Relaxed structures: Y2GeO5

In Y2GeO5, one Ge atom in 4 was replaced by P, Co or Cu. All runs used one cell of 32 atoms, in which the atoms and the lattice relaxed.

Y2GeO5 (C2/c), relaxed in r2SCAN (our DFT code):
{"group": "C2/c", "cell": {"a": 14.875, "b": 6.838, "c": 10.466, "beta": 121.89}, "sites": [["Ge", "8f", 0.1848, 0.4055, 0.3085], ["O", "8f", 0.0168, 0.0973, 0.8973], ["O", "8f", 0.0841, 0.4955, 0.1342], ["O", "8f", 0.1167, 0.2028, 0.3232], ["O", "8f", 0.1965, 0.1542, 0.6757], ["O", "8f", 0.2043, 0.4259, 0.946], ["Y", "8f", 0.0351, 0.2422, 0.4648], ["Y", "8f", 0.1376, 0.128, 0.8371]]}

Y2GeO5 (C2/c), relaxed in vdW-DF3-opt2 (Quantum ESPRESSO):
{"group": "C2/c", "cell": {"a": 14.939, "b": 6.807, "c": 10.407, "beta": 121.97}, "sites": [["Ge", "8f", 0.1852, 0.405, 0.311], ["O", "8f", 0.0183, 0.0994, 0.8995], ["O", "8f", 0.0817, 0.4958, 0.6384], ["O", "8f", 0.1143, 0.1981, 0.3185], ["O", "8f", 0.1958, 0.1538, 0.6738], ["O", "8f", 0.2039, 0.4299, 0.9539], ["Y", "8f", 0.0342, 0.2418, 0.4615], ["Y", "8f", 0.1359, 0.1347, 0.8348]]}

Y2GeO5 (C2/c), relaxed in r2SCAN+rVV10 (our DFT code):
{"group": "C2/c", "cell": {"a": 14.867, "b": 6.779, "c": 10.387, "beta": 122.01}, "sites": [["Ge", "8f", 0.1848, 0.4051, 0.3112], ["O", "8f", 0.0184, 0.099, 0.8996], ["O", "8f", 0.0823, 0.4948, 0.64], ["O", "8f", 0.115, 0.199, 0.3189], ["O", "8f", 0.1969, 0.1529, 0.6742], ["O", "8f", 0.2037, 0.4311, 0.9533], ["Y", "8f", 0.0346, 0.2423, 0.4619], ["Y", "8f", 0.1362, 0.1348, 0.8345]]}

P substituting for Ge in Y2GeO5 (C2/c), 1 in 4, relaxed in r2SCAN (our DFT code):
32
Lattice="0.0175 -6.8516 0.022 -7.3724 3.4452 0.0256 -1.8246 -3.3921 -8.963" pbc="T T T"
Y -2.515 -8.598 -8.677
O -5.19 -6.246 -8.423
O -2.623 -4.018 -8.001
O -8.577 -3.563 -7.576
Y -4.765 -4.22 -7.486
O -7.291 -1.048 -7.369
O -4.458 -1.935 -7.343
Ge -5.595 -7.434 -7.206
P -8.175 -4.07 -6.177
O -6.683 -4.418 -6.069
O -1.705 -8.763 -5.936
Y -1.643 -4.266 -5.929
O -5.126 -6.802 -5.632
O -3.794 -3.992 -5.423
O -1.157 -6.431 -5.159
Y -3.927 -1.713 -4.766
Y -5.259 -5.046 -4.119
O -8.055 -0.62 -3.886
O -5.427 -2.733 -3.542
O -4.064 0.094 -3.292
Y -7.552 -2.633 -2.996
O -7.286 1.973 -2.957
O -2.691 -2.33 -2.898
Ge -1.03 -2.831 -2.712
Ge -3.588 0.684 -1.705
O -4.667 -4.777 -1.571
O -1.883 -5.768 -1.54
Y -4.415 -2.511 -1.443
O -0.47 -3.346 -1.113
O -6.563 -2.79 -0.931
O -4.06 -0.466 -0.474
Y -6.638 1.839 -0.297

P substituting for Ge in Y2GeO5 (C2/c), 1 in 4, relaxed in PBEsol (our DFT code):
32
Lattice="0.0488 -6.784 -0.0165 -7.4296 3.4448 0.0099 -1.8616 -3.4003 -8.8392" pbc="T T T"
Y -2.538 -8.571 -8.573
O -5.141 -6.256 -8.46
O -2.676 -4.06 -7.901
O -8.64 -3.496 -7.54
Y -4.789 -4.302 -7.362
O -7.409 -0.974 -7.276
Ge -5.615 -7.412 -7.196
O -4.477 -2.003 -7.193
P -8.242 -4.016 -6.138
O -6.747 -4.359 -5.992
O -1.726 -8.724 -5.937
Y -1.685 -4.247 -5.842
O -4.992 -6.604 -5.71
O -3.803 -3.975 -5.32
O -1.229 -6.406 -5.08
Y -3.965 -1.69 -4.755
Y -5.294 -5.004 -4.057
O -8.022 -0.566 -3.902
O -5.466 -2.697 -3.556
O -4.218 0.003 -3.174
Y -7.569 -2.577 -3.005
O -2.711 -2.31 -2.911
O -7.348 1.995 -2.889
Ge -1.051 -2.822 -2.685
O -1.857 -5.732 -1.574
O -4.706 -4.681 -1.641
Ge -3.631 0.703 -1.639
Y -4.452 -2.411 -1.478
O -0.465 -3.338 -1.092
O -6.591 -2.716 -0.96
O -4.137 -0.429 -0.381
Y -6.687 1.848 -0.313

P substituting for Ge in Y2GeO5 (C2/c), 1 in 4, relaxed in r2SCAN+rVV10 (our DFT code):
32
Lattice="0.0346 -6.7936 -0.0133 -7.3813 3.4345 0.0327 -1.8288 -3.4047 -8.8951" pbc="T T T"
Y -2.507 -8.576 -8.615
O -5.124 -6.263 -8.48
O -2.63 -4.059 -7.95
O -8.585 -3.493 -7.535
Y -4.757 -4.29 -7.403
O -4.466 -1.985 -7.254
O -7.287 -1.023 -7.305
Ge -5.561 -7.401 -7.221
P -8.186 -4.039 -6.151
O -1.713 -8.729 -5.988
O -6.7 -4.39 -6.024
Y -1.646 -4.272 -5.894
O -4.978 -6.642 -5.729
O -3.771 -3.973 -5.361
O -1.195 -6.433 -5.107
Y -3.925 -1.703 -4.769
Y -5.258 -5.016 -4.077
O -7.996 -0.584 -3.894
O -5.44 -2.718 -3.564
O -4.213 -0.021 -3.161
Y -7.546 -2.597 -2.983
O -2.672 -2.303 -2.917
O -7.288 1.97 -2.878
Ge -1.028 -2.828 -2.703
Ge -3.617 0.689 -1.651
O -1.882 -5.751 -1.554
O -4.655 -4.695 -1.618
Y -4.425 -2.41 -1.486
O -0.456 -3.359 -1.119
O -6.552 -2.736 -0.936
O -4.119 -0.412 -0.383
Y -6.63 1.821 -0.3

Co substituting for Ge in Y2GeO5 (C2/c), 1 in 4, spin-polarized, relaxed in r2SCAN (our DFT code):
32
Lattice="-0.0243 -6.8141 0.0368 -7.4393 3.3809 -0.028 -1.9232 -3.3662 -8.8245" pbc="T T T"
Y -2.647 -8.53 -8.442
O -5.265 -6.274 -8.344
O -2.76 -4.044 -7.959
O -8.952 -3.307 -7.562
Y -4.883 -4.237 -7.389
O -4.63 -1.989 -7.264
O -7.402 -1.026 -7.329
Ge -5.757 -7.421 -7.121
Co -8.364 -4.073 -6.066
O -1.999 -2.076 -6.046
O -6.64 -4.421 -5.942
Y -1.756 -4.357 -5.887
O -5.228 -6.825 -5.566
O -3.868 -4.074 -5.323
O -1.464 -6.345 -4.757
Y -3.947 -1.749 -4.741
Y -5.399 -5.048 -4.082
O -8.025 -0.524 -4.009
O -5.503 -2.726 -3.509
O -4.166 0.014 -3.23
Y -7.634 -2.52 -2.949
O -2.71 -2.353 -2.853
O -7.4 -4.801 -2.808
Ge -1.03 -2.763 -2.737
Ge -3.623 0.647 -1.694
O -4.729 -4.769 -1.575
O -1.969 -5.776 -1.486
Y -4.5 -2.516 -1.442
O -0.451 -3.432 -1.218
O -6.625 -2.754 -0.883
O -4.155 -0.475 -0.463
Y -6.711 1.752 -0.379

Co substituting for Ge in Y2GeO5 (C2/c), 1 in 4, spin-polarized, relaxed in PBEsol (our DFT code):
32
Lattice="-0.0272 -6.7717 0.0423 -7.425 3.3566 -0.04 -1.9324 -3.3386 -8.7571" pbc="T T T"
Y -2.648 -8.473 -8.355
O -5.259 -6.226 -8.306
O -2.77 -4.015 -7.906
O -8.972 -3.254 -7.496
Y -4.881 -4.213 -7.331
O -7.41 -1.022 -7.295
O -4.618 -1.98 -7.199
Ge -5.764 -7.367 -7.073
Co -8.36 -4.053 -6.016
O -2.006 -2.082 -6.014
O -6.631 -4.392 -5.894
Y -1.771 -4.36 -5.853
O -5.222 -6.767 -5.517
O -3.87 -4.049 -5.285
O -1.487 -6.313 -4.684
Y -3.943 -1.742 -4.726
Y -5.393 -5.008 -4.041
O -8.011 -0.53 -4.018
O -5.499 -2.703 -3.492
O -4.17 0.004 -3.217
Y -7.619 -2.493 -2.927
O -7.383 -4.762 -2.78
O -2.721 -2.331 -2.838
Ge -1.035 -2.746 -2.724
Ge -3.611 0.647 -1.681
O -4.731 -4.722 -1.58
O -1.955 -5.734 -1.457
Y -4.504 -2.483 -1.442
O -0.429 -3.43 -1.21
O -6.614 -2.739 -0.879
O -4.167 -0.465 -0.439
Y -6.699 1.742 -0.401

Co substituting for Ge in Y2GeO5 (C2/c), 1 in 4, spin-polarized, relaxed in r2SCAN+rVV10 (our DFT code):
32
Lattice="-0.0198 -6.7583 0.032 -7.4299 3.358 -0.033 -1.9268 -3.3433 -8.7639" pbc="T T T"
Y -2.647 -8.466 -8.375
O -5.228 -6.244 -8.349
O -2.768 -4.028 -7.924
O -8.989 -3.232 -7.474
Y -4.876 -4.238 -7.323
O -7.382 -1.013 -7.29
O -4.619 -1.989 -7.191
Ge -5.734 -7.36 -7.101
Co -8.367 -4.043 -6.009
O -1.99 -2.09 -6.033
O -6.644 -4.362 -5.887
Y -1.762 -4.371 -5.866
O -5.164 -6.707 -5.581
O -3.852 -4.044 -5.273
O -1.525 -6.337 -4.674
Y -3.928 -1.728 -4.733
Y -5.391 -5.003 -4.037
O -7.985 -0.506 -4.036
O -5.505 -2.691 -3.514
O -4.225 -0.049 -3.151
Y -7.622 -2.475 -2.927
O -7.382 -4.749 -2.783
O -2.693 -2.34 -2.848
Ge -1.017 -2.747 -2.74
Ge -3.634 0.653 -1.659
O -4.717 -4.696 -1.605
O -1.975 -5.74 -1.471
Y -4.502 -2.437 -1.463
O -0.405 -3.453 -1.248
O -6.606 -2.725 -0.877
O -4.202 -0.424 -0.399
Y -6.687 1.735 -0.396

Cu substituting for Ge in Y2GeO5 (C2/c), 1 in 4, spin-polarized, relaxed in r2SCAN (our DFT code):
32
Lattice="-0.0142 -6.7881 0.0464 -7.4515 3.3789 -0.0334 -1.9211 -3.3382 -8.7934" pbc="T T T"
Y -2.616 -8.475 -8.39
O -5.286 -6.203 -8.326
O -2.763 -4.024 -7.965
O -1.658 -6.564 -7.397
Y -4.876 -4.184 -7.372
O -7.389 -1.019 -7.307
O -4.612 -1.938 -7.246
Ge -5.742 -7.356 -7.096
O -2.002 -2.113 -6.101
Cu -8.349 -4.088 -6.002
Y -1.76 -4.433 -5.897
O -6.615 -4.341 -5.901
O -5.209 -6.753 -5.545
O -3.854 -4.033 -5.315
O -1.566 -6.388 -4.676
Y -3.901 -1.704 -4.74
Y -5.369 -5.002 -4.046
O -8.066 -0.557 -4.005
O -5.494 -2.685 -3.515
O -4.194 -0.001 -3.184
Y -7.637 -2.534 -2.947
O -7.371 -4.802 -2.808
O -2.685 -2.33 -2.835
Ge -1.014 -2.777 -2.728
Ge -3.623 0.679 -1.677
O -4.704 -4.702 -1.591
O -1.954 -5.754 -1.471
Y -4.504 -2.443 -1.46
O -0.412 -3.425 -1.204
O -6.618 -2.739 -0.886
O -4.203 -0.408 -0.431
Y -6.69 1.761 -0.386

Cu substituting for Ge in Y2GeO5 (C2/c), 1 in 4, spin-polarized, relaxed in PBEsol (our DFT code):
32
Lattice="-0.0115 -6.7463 0.0438 -7.4419 3.361 -0.0432 -1.9301 -3.3197 -8.7298" pbc="T T T"
Y -2.613 -8.422 -8.317
O -5.281 -6.161 -8.304
O -2.769 -4.004 -7.913
O -1.692 -6.503 -7.331
Y -4.871 -4.172 -7.317
O -7.399 -1.021 -7.271
O -4.604 -1.937 -7.186
Ge -5.745 -7.31 -7.062
O -2.013 -2.117 -6.068
Cu -8.336 -4.067 -5.961
Y -1.773 -4.427 -5.861
O -6.6 -4.327 -5.857
O -5.189 -6.693 -5.514
O -3.854 -4.008 -5.278
Y -3.894 -1.698 -4.728
O -1.582 -6.35 -4.622
Y -5.361 -4.966 -4.011
O -8.048 -0.559 -4.011
O -5.492 -2.663 -3.507
O -4.21 -0.021 -3.16
Y -7.627 -2.513 -2.937
O -7.353 -4.762 -2.789
O -2.696 -2.313 -2.826
Ge -1.02 -2.764 -2.715
Ge -3.615 0.682 -1.66
O -4.705 -4.652 -1.604
O -1.937 -5.71 -1.454
Y -4.512 -2.401 -1.468
O -0.395 -3.417 -1.191
O -6.611 -2.719 -0.892
O -4.214 -0.396 -0.404
Y -6.681 1.753 -0.402

Cu substituting for Ge in Y2GeO5 (C2/c), 1 in 4, spin-polarized, relaxed in r2SCAN+rVV10 (our DFT code):
32
Lattice="0 -6.7379 0.0302 -7.4371 3.3695 -0.0308 -1.9151 -3.3302 -8.7494" pbc="T T T"
Y -2.588 -8.436 -8.36
O -5.255 -6.163 -8.344
O -2.756 -4.03 -7.939
O -1.661 -6.514 -7.348
Y -4.86 -4.18 -7.32
O -7.359 -1.012 -7.266
O -4.584 -1.932 -7.195
Ge -5.699 -7.299 -7.094
O -1.977 -2.137 -6.091
Cu -8.326 -4.061 -5.967
Y -1.757 -4.446 -5.879
O -6.597 -4.275 -5.847
O -5.127 -6.64 -5.576
O -3.825 -3.994 -5.28
Y -3.856 -1.672 -4.735
O -1.641 -6.408 -4.628
Y -5.337 -4.957 -4.016
O -8.025 -0.554 -4.017
O -5.484 -2.645 -3.534
O -4.245 -0.061 -3.098
Y -7.619 -2.518 -2.95
O -2.663 -2.324 -2.836
O -7.331 1.972 -2.836
Ge -1 -2.78 -2.731
O -4.673 -4.622 -1.63
Ge -3.631 0.696 -1.639
O -1.943 -5.725 -1.473
Y -4.501 -2.35 -1.492
O -0.38 -3.435 -1.219
O -6.592 -2.714 -0.901
O -4.25 -0.341 -0.367
Y -6.654 1.747 -0.392
